Crystal record: In3GaS3Se3 (R3)

The starting structure is that of In2S3 (R-3c), with 1/2 of the S replaced by Se and 1/4 of the In replaced by Ga in one ordered arrangement.

Method
PBEsol: plane-wave DFT (our DFT code), gave the structure
SevenNet-l3i5: machine-learned potential, relaxed for itself
r2SCAN: meta-GGA DFT (our DFT code), relaxed for itself
HSE06: hybrid DFT (our DFT code), relaxed for itself

Computing times, on virtual CPUs of a shared AMD EPYC server
Method | k-points | One run
PBEsol (our DFT code) | 5×5×5 | 38 s on 1 CPU
r2SCAN (our DFT code) | 5×5×5 | 42 s on 1 CPU
HSE06 (our DFT code) | 3×3×3 | 88 s on 1 CPU
HSE12s (VASP) | 3×3×3 | not given
HSE06 (VASP) | 3×3×3 | not given
SevenNet-l3i5 | n/a | under 1 s on 1 CPU
One run is the wall time to compute the 10-atom cell from scratch, at fixed geometry with those k-points, plus any analysis of its bands, orbitals and charges, which differs between methods. Semilocal runs correct the energies, forces and stresses of HSE06 (our DFT code), HSE12s (VASP) and HSE06 (VASP) for a coarse k-mesh, and a single run's time leaves them out.

The formation energy's elemental references include the S8 molecule.

Structure
The crystal is trigonal, R3 (No. 146, hexagonal axes), with a = 6.632 Å, c = 17.826 Å. Its sites are S 9b (0.3492, 0.0368, 0.0842); Ga 3a (0, 0, 0.1434); Se 9b (0.2871, 0.2907, 0.2475); In 3a (0, 0, 0.3629), 3a (0, 0, 0.6480), 3a (0, 0, 0.8505). In has 3 S at 2.59 to 2.74 and 3 Se at 2.64 to 2.81 Å; Ga has 3 S at 2.44 and 3 Se at 2.67 Å.

Properties
Property | Method and value
Formation energy (eV/atom) | PBEsol gives −0.494, SevenNet-l3i5 gives −0.442, r2SCAN gives −0.640, HSE06 gives −0.563
Volume per atom (Å³) | PBEsol gives 22.64, SevenNet-l3i5 gives 23.87, r2SCAN gives 22.97, HSE06 gives 22.73
Bulk modulus (GPa) | PBEsol gives 73, SevenNet-l3i5 gives 62, r2SCAN gives 75
Shear modulus (GPa) | PBEsol gives 20, SevenNet-l3i5 gives 11, r2SCAN gives 22
Debye temperature from elasticity (K) | PBEsol gives 228, SevenNet-l3i5 gives 170, r2SCAN gives 237
Highest TO phonon at Γ (cm⁻¹) | PBEsol gives 283, SevenNet-l3i5 gives 261, r2SCAN gives 287

It has no band gap in PBEsol.

Stability
At 0 K, PBEsol finds no imaginary vibration at the zone centre.